Monoclinic K3Ba6Bi2SbO3 from first principles

K3Ba6Bi2SbO3 was derived from KBa2BiO (P4/mmm) by replacing 33.3% of the Bi by Sb in an ordered pattern.

The geometry is from HSE06 (VASP, 520 eV cutoff) under symmetry constraints. Values from r2SCAN (VASP) and the machine-learned potential SevenNet-l3i5 follow a separate relaxation.

Computing times, on virtual CPUs of a shared Intel Xeon server
Method | k-points | One run
HSE06 (VASP) | 2×2×2 | 6.5 min on 16 CPUs
r2SCAN (VASP) | 4×4×3 | 4.3 min on 8 CPUs
r2SCANh (VASP) | 2×2×2 | 3.1 min on 16 CPUs
SevenNet-l3i5 | n/a | under 1 s on 1 CPU
One run is the wall time to compute the 15-atom cell from scratch, at fixed geometry with those k-points, plus any analysis of its bands, orbitals and charges, which differs between methods. Semilocal runs correct the energies, forces and stresses of HSE06 (VASP) for a coarse k-mesh, and a single run's time leaves them out.

Spin-orbit coupling is left out of the properties listed below, though the crystal holds Bi and Sb. The HSE06 k-mesh is coarse, which can put its gap about 0.05 eV off.

The crystal is monoclinic (C2/m). Its primitive cell in POSCAR format:
K3Ba6Bi2SbO3
1.0
5.4154 0.0015 5.3146
0.0015 5.4154 5.3146
-5.4152 -5.4152 5.3128
O K Ba Sb Bi
3 3 6 1 2
Direct
0.1667 0.1667 0.1667
0.5002 0.5002 0.5005
0.8332 0.8332 0.8329
0.9998 0.9998 0.9997
0.3335 0.3335 0.3336
0.6667 0.6667 0.6667
0.9999 0.4982 0.9983
0.3334 0.8351 0.3351
0.6667 0.1667 0.6667
0.4982 0.9999 0.9983
0.8351 0.3334 0.3351
0.1667 0.6667 0.6667
0.1667 0.1667 0.6667
0.4998 0.4998 0.0001
0.8335 0.8335 0.3333

Method | Band gap (eV) | Formation energy (eV/atom) | Volume per atom (Å³) | Bulk modulus (GPa)
HSE06 | 0.74 | −1.567 | 31.16 | n/a
r2SCAN | 0.57 | −1.701 | 31.22 | n/a
SevenNet-l3i5 | n/a | −1.441 | 32.05 | 36

In HSE06 the gap is direct in this ordered cell; the valence edge is mainly Bi p and Sb p; the conduction edge is mainly Ba d. Local-orbital LDA in the program SIESTA disagrees on the band gap, giving 0.13 eV. PBEsol in the program VASP disagrees on the band gap, giving 0.15 eV.

At 0 K, SevenNet-l3i5 finds no imaginary vibration in a supercell of 60 atoms.